ZrTi3S8 (Cmmm)

ZrTi3S8 was built from ZrTi3O8 (Cmmm; itself made from TiO2 by substitution) by replacing O by S.

How was it computed?
Structure relaxed by PBE in our DFT code.

Computing times, on virtual CPUs of a shared Intel Xeon (Granite Rapids) server
Method | k-points | One run
PBE (our DFT code) | 5×5×4 | 71 s on 1 CPU
r2SCAN+rVV10 (VASP) | 5×5×4 | not given
One run is the wall time to compute the 12-atom cell from scratch, at fixed geometry with those k-points, plus any analysis of its bands, orbitals and charges, which differs between methods.

A machine-learned potential finds that this structure, once disturbed, distorts and gains at least 8 meV per atom. The formation energy's elemental references include the S8 molecule.

Where are the atoms?
data_ZrTi3S8
_symmetry_space_group_name_H-M 'Cmmm'
_symmetry_Int_Tables_number 65
_cell_length_a 8.432
_cell_length_b 8.434
_cell_length_c 6.994
_cell_angle_alpha 90
_cell_angle_beta 90
_cell_angle_gamma 90
loop_
_atom_site_label
_atom_site_fract_x
_atom_site_fract_y
_atom_site_fract_z
S1 0 0.2981 0.2367
S2 0.1955 0 0
S3 0.1909 0 0.5
Ti1 0 0.5 0
Ti2 0 0 0.2449
Zr1 0 0.5 0.5

Zr has 6 S at 2.51 to 2.61 Å; Ti has 6 S at 2.37 to 2.57 Å.

What does the calculation predict?
Method | Formation energy (eV/atom) | Volume per atom (Å³) | Highest TO phonon at Γ (cm⁻¹)
PBE | −1.240 | 20.73 | 385

It has no band gap in PBE. The tight-binding model GFN1-xTB disagrees on the volume per atom, giving 19.20 Å³.

What is known of its stability?
At 0 K, PBE finds it unstable against strain.